Relaxed structures: Mn2Co21B6

Hydrostatic pressure was applied to Mn2Co21B6. The atoms and the lattice relaxed at each pressure.

Mn2Co21B6 (Fm-3m), spin-polarized, relaxed in r2SCAN:
{"group": "Fm-3m", "cell": {"a": 10.413}, "sites": [["B", "24e", 0, 0, 0.2727], ["Co", "4a", 0, 0, 0], ["Co", "32f", 0.117, 0.117, 0.383], ["Co", "48h", 0, 0.1716, 0.1716], ["Mn", "8c", 0.25, 0.25, 0.25]]}

Mn2Co21B6 (Fm-3m), at 1.5 GPa, spin-polarized, relaxed in r2SCAN:
{"group": "Fm-3m", "cell": {"a": 10.389}, "sites": [["B", "24e", 0, 0, 0.273], ["Co", "4a", 0, 0, 0], ["Co", "32f", 0.1172, 0.1172, 0.3829], ["Co", "48h", 0, 0.1715, 0.1715], ["Mn", "8c", 0.25, 0.25, 0.25]]}

Mn2Co21B6 (Fm-3m), at 1.5 GPa, spin-polarized, relaxed in PBEsol:
{"group": "Fm-3m", "cell": {"a": 10.249}, "sites": [["B", "24e", 0, 0, 0.2757], ["Co", "4a", 0, 0, 0], ["Co", "32f", 0.1198, 0.1198, 0.3802], ["Co", "48h", 0, 0.1692, 0.1692], ["Mn", "8c", 0.25, 0.25, 0.25]]}

Mn2Co21B6 (Fm-3m), at 3 GPa, spin-polarized, relaxed in r2SCAN:
{"group": "Fm-3m", "cell": {"a": 10.366}, "sites": [["B", "24e", 0, 0, 0.2733], ["Co", "4a", 0, 0, 0], ["Co", "32f", 0.1174, 0.1174, 0.3826], ["Co", "48h", 0, 0.1715, 0.1715], ["Mn", "8c", 0.25, 0.25, 0.25]]}

Mn2Co21B6 (Fm-3m), at 3 GPa, spin-polarized, relaxed in PBEsol:
{"group": "Fm-3m", "cell": {"a": 10.229}, "sites": [["B", "24e", 0, 0, 0.2756], ["Co", "4a", 0, 0, 0], ["Co", "32f", 0.1199, 0.1199, 0.3801], ["Co", "48h", 0, 0.1692, 0.1692], ["Mn", "8c", 0.25, 0.25, 0.25]]}

Mn2Co21B6 (Fm-3m), at 6 GPa, spin-polarized, relaxed in r2SCAN:
{"group": "Fm-3m", "cell": {"a": 10.322}, "sites": [["B", "24e", 0, 0, 0.2738], ["Co", "4a", 0, 0, 0], ["Co", "32f", 0.1176, 0.1176, 0.3824], ["Co", "48h", 0, 0.1714, 0.1714], ["Mn", "8c", 0.25, 0.25, 0.25]]}

Mn2Co21B6 (Fm-3m), at 6 GPa, spin-polarized, relaxed in PBEsol:
{"group": "Fm-3m", "cell": {"a": 10.191}, "sites": [["B", "24e", 0, 0, 0.2756], ["Co", "4a", 0, 0, 0], ["Co", "32f", 0.12, 0.12, 0.38], ["Co", "48h", 0, 0.1692, 0.1692], ["Mn", "8c", 0.25, 0.25, 0.25]]}
